Computed properties of In2Ga2PSbAsN (Pm)

This crystal was built from In2Al2PAs3 (Pmm2; itself made from In4PAs3 by substitution) by replacing 33.3% of the As by Sb in an ordered pattern, then replacing Al by Ga, then replacing 50% of the As by N in an ordered pattern.

How was it computed?
We optimised the atoms and lattice with plane-wave r2SCAN in our DFT code, keeping the symmetry. For comparison we relaxed it with PBEsol (our DFT code) and the hybrid B3LYP+SOC (our DFT code).

Computing times, on virtual CPUs of a shared AMD EPYC server
Method | k-points | One run
r2SCAN (our DFT code) | 10×5×7 | 4.1 min on 1 CPU
PBEsol (our DFT code) | 10×5×7 | 2.4 min on 1 CPU
r2SCAN+SOC (our DFT code) | 10×5×7 | 2.5 min on 12 CPUs
HSE06 (our DFT code) | 10×5×7 | 3.4 min on 8 CPUs
B3LYP+SOC (our DFT code) | 4×2×3 | 2.1 min on 8 CPUs
One run is the wall time to compute the 8-atom cell from scratch, at fixed geometry with those k-points, plus any analysis of its bands, orbitals and charges, which differs between methods. Semilocal runs correct the energies, forces and stresses of B3LYP+SOC (our DFT code) for a coarse k-mesh, and a single run's time leaves them out.

The formation energy's elemental references include orthorhombic P. The hardness isn't simulated, but is estimated as 0.151 times the shear modulus, by Teter's empirical rule. In tests on known covalent crystals, that was typically within 20% of the measured hardness, and at times 50% off. It leaves out the hardening of real samples by alloying, dopants and other defects. B3LYP is a global hybrid with parameters that were fitted to molecules.

What does the calculation predict?
Method | Formation energy (eV/atom) | Volume per atom (Å³) | Bulk modulus (GPa) | Vickers hardness estimate (GPa)
r2SCAN | −0.149 | 22.71 | n/a | n/a
PBEsol | −0.042 | 22.42 | 68 | 4.2
B3LYP+SOC | n/a | 23.81 | n/a | n/a

It has no band gap in r2SCAN. MS0 in the program VASP has no result, as its relaxation didn't settle in 14 steps.

What is known of its stability?
At 0 K, r2SCAN finds no imaginary vibration at the zone centre. Its r2SCAN energy of mixing from In2Ga2PSbAs2 and In2Ga2PSbN2 in the Pm structure is +42 meV/atom.

Where are the atoms?
The crystal is monoclinic (Pm). Its primitive cell in fractional coordinates:
a, b, c = 4.047, 7.964, 5.636 Å; α, β, γ = 89.55°, 90°, 90°
Ga 0 0.205 0.9487
Ga 0 0.7808 0.9779
P 0 0.5022 0.771
Sb 0.5 0.2391 0.2281
N 0 0.9872 0.7724
As 0.5 0.7748 0.2238
In 0.5 0.9919 0.5755
In 0.5 0.519 0.5027